Crystal record: W3PN2 (R32)

This crystal was built from WN (P-6m2) by replacing 33.3% of the N by P in an ordered pattern.

VASP relaxed the cell in PBEsol, with PBE PAW potentials (N, P, W_sv), a 520 eV cutoff, Gaussian smearing of 0.1 eV. That geometry also served for the hybrid HSE06 (VASP). A copy was also relaxed with the machine-learned potential PET-MAD-S 1.6 and r2SCAN (VASP).

Computing times, on virtual CPUs of a shared Intel Xeon server
Method | k-points | One run
PBEsol (VASP) | 9×9×9 | 58 s on 1 CPU
r2SCAN (VASP) | 9×9×9 | 2.2 min on 1 CPU
r2SCAN-L (VASP) | 9×9×9 | 1.7 min on 1 CPU
HSE06 (VASP) | 8×8×8 | 16 min on 16 CPUs
RPA@r2SCAN (VASP) | n/a | 89 min on 16 CPUs
PET-MAD-S 1.6 | n/a | under 1 s on 1 CPU
One run is the wall time to compute the 6-atom cell from scratch, at fixed geometry with those k-points, plus any analysis of its bands, orbitals and charges, which differs between methods. HSE06 (VASP) takes its exact exchange from every second k-point along each axis. The RPA's time for a cell covers about twenty starts of its program, on the primitive cell and several k-meshes, which count as one run.

A machine-learned potential finds that this structure, once disturbed, distorts and gains at least 25 meV per atom. The formation energy's elemental references include orthorhombic P. HSE06 tends to make a metal's bands too wide and its moments too large, so a GGA is often nearer to measurement. The density of states is a broadened average over interpolated bands, and can be 20% or more from the value at the Fermi level itself.

The crystal is trigonal (R32). Its primitive cell in fractional coordinates:
a, b, c = 4.244, 4.244, 4.244 Å; α, β, γ = 75.88°, 75.88°, 75.88°
P 0.1667 0.5 0.8333
N 0.5085 0.8418 0.1751
N 0.8249 0.1582 0.4915
W 0.6667 0.6899 0.6434
W 0.9767 0 0.0233
W 0.3566 0.3101 0.3333

Property | PBEsol | HSE06 | PET-MAD-S 1.6 | r2SCAN
Formation energy (eV/atom) | −0.097 | n/a | 0.002 | 0.003
Volume per atom (Å³) | 11.75 | n/a | 11.95 | 11.93
Bulk modulus (GPa) | 273 | n/a | 240 | n/a
Density of states within 0.4 eV of E_F (states/eV per atom) | 0.55 | 0.44 | n/a | 0.53
Shear modulus (GPa) | 53 | n/a | 82 | n/a
Debye temperature from elasticity (K) | 284 | n/a | 353 | n/a

It has no band gap in PBEsol, and the states at the Fermi level are mainly W d. It has none in HSE06 either.

At 0 K, PBEsol finds no imaginary vibration at the zone centre, though r2SCAN finds almost no stiffness against one strain. The RPA's numerical error is about 5 meV per atom in a crystal with a clear gap and 15 in one without, or at times three times that, so it doesn't resolve smaller differences. In RPA@r2SCAN (VASP), at the PBEsol geometry and so with some strain energy, this crystal's formation energy from the elements is 0.079 eV/atom.